Relaxed structures: HfS3

In HfS3, a fraction x of the Hf atoms was replaced by Zr. Every composition used one cell of 8 atoms with 2 of these sites, and the atoms and the lattice relaxed.

HfZrS6 (Pm), relaxed in LDA (GPAW):
{"group": "Pm", "cell": {"a": 4.986, "b": 3.555, "c": 8.787, "beta": 97.16}, "sites": [["Hf", "1a", 0.7155, 0, 0.3425], ["S", "1a", 0.118, 0, 0.8357], ["S", "1a", 0.2373, 0, 0.4433], ["S", "1a", 0.5342, 0, 0.8323], ["S", "1b", 0.4652, 0.5, 0.1692], ["S", "1b", 0.7619, 0.5, 0.5538], ["S", "1b", 0.8834, 0.5, 0.1658], ["Zr", "1b", 0.2845, 0.5, 0.6573]]}
